Relaxed structures: SiO2

The crystal structure of SiO2 at 4 GPa was changed from P63/mmc to P41212, rutile or P6222. The composition was held, and the atoms and the lattice relaxed at 4 GPa within each structure's symmetry.

SiO2 (P63/mmc), at 4 GPa, relaxed in PBE (GPAW):
{"group": "P6_3/mmc", "cell": {"a": 5.26, "c": 8.584}, "sites": [["O", "2c", "1/3", "2/3", 0.25], ["O", "6g", 0, 0.5, 0], ["Si", "4f", "1/3", "2/3", 0.0624]]}

SiO2 (P63/mmc), at 4 GPa, relaxed in PBE+D3(BJ) (Quantum ESPRESSO):
{"group": "P6_3/mmc", "cell": {"a": 5.223, "c": 8.521}, "sites": [["O", "2c", "1/3", "2/3", 0.25], ["O", "6g", 0, 0.5, 0], ["Si", "4f", "1/3", "2/3", 0.0624]]}

SiO2 (P63/mmc), at 4 GPa, relaxed in rSCAN (VASP):
{"group": "P6_3/mmc", "cell": {"a": 5.186, "c": 8.459}, "sites": [["O", "2c", "1/3", "2/3", 0.25], ["O", "6g", 0, 0.5, 0], ["Si", "4f", "1/3", "2/3", 0.0624]]}

SiO2 (P41212), at 4 GPa, relaxed in r2SCAN (VASP):
{"group": "P4_12_12", "cell": {"a": 4.746, "c": 6.421}, "sites": [["O", "8b", 0.1566, 0.2275, 0.7954], ["Si", "4a", 0.1725, 0.8275, 0.25]]}

SiO2 (P41212), at 4 GPa, relaxed in PBE (GPAW):
{"group": "P4_12_12", "cell": {"a": 4.824, "c": 6.563}, "sites": [["O", "8b", 0.1524, 0.2283, 0.7964], ["Si", "4a", 0.1764, 0.8236, 0.25]]}

SiO2 (P41212), at 4 GPa, relaxed in PBE+D3(BJ) (Quantum ESPRESSO):
{"group": "P4_12_12", "cell": {"a": 4.736, "c": 6.375}, "sites": [["O", "8b", 0.1637, 0.2256, 0.7907], ["Si", "4a", 0.1699, 0.8301, 0.25]]}

SiO2 (P41212), at 4 GPa, relaxed in rSCAN (VASP):
{"group": "P4_12_12", "cell": {"a": 4.739, "c": 6.414}, "sites": [["O", "8b", 0.1566, 0.2275, 0.7955], ["Si", "4a", 0.1725, 0.8275, 0.25]]}

SiO2 (P42/mnm), at 4 GPa, relaxed in r2SCAN (VASP):
{"group": "P4_2/mnm", "cell": {"a": 4.162, "c": 2.666}, "sites": [["O", "4f", 0.1946, 0.8054, 0.5], ["Si", "2a", 0, 0, 0]]}

SiO2 (P42/mnm), at 4 GPa, relaxed in PBE (GPAW):
{"group": "P4_2/mnm", "cell": {"a": 4.223, "c": 2.697}, "sites": [["O", "4f", 0.1939, 0.8061, 0.5], ["Si", "2a", 0, 0, 0]]}

SiO2 (P42/mnm), at 4 GPa, relaxed in PBE+D3(BJ) (Quantum ESPRESSO):
{"group": "P4_2/mnm", "cell": {"a": 4.183, "c": 2.676}, "sites": [["O", "4f", 0.1944, 0.8056, 0.5], ["Si", "2a", 0, 0, 0]]}

SiO2 (P42/mnm), at 4 GPa, relaxed in rSCAN (VASP):
{"group": "P4_2/mnm", "cell": {"a": 4.157, "c": 2.662}, "sites": [["O", "4f", 0.1945, 0.8055, 0.5], ["Si", "2a", 0, 0, 0]]}

SiO2 (P6222), at 4 GPa, relaxed in r2SCAN (VASP):
{"group": "P6_222", "cell": {"a": 5.008, "c": 5.513}, "sites": [["O", "6j", 0.2062, 0.4124, 0.5], ["Si", "3c", 0, 0.5, "2/3"]]}

SiO2 (P6222), at 4 GPa, relaxed in PBE+D3(BJ) (Quantum ESPRESSO):
{"group": "P6_222", "cell": {"a": 5.023, "c": 5.541}, "sites": [["O", "6j", 0.2043, 0.4087, 0.5], ["Si", "3c", 0, 0.5, "2/3"]]}

SiO2 (P6222), at 4 GPa, relaxed in rSCAN (VASP):
{"group": "P6_222", "cell": {"a": 5.001, "c": 5.505}, "sites": [["O", "6j", 0.2063, 0.4126, 0.5], ["Si", "3c", 0, 0.5, "2/3"]]}
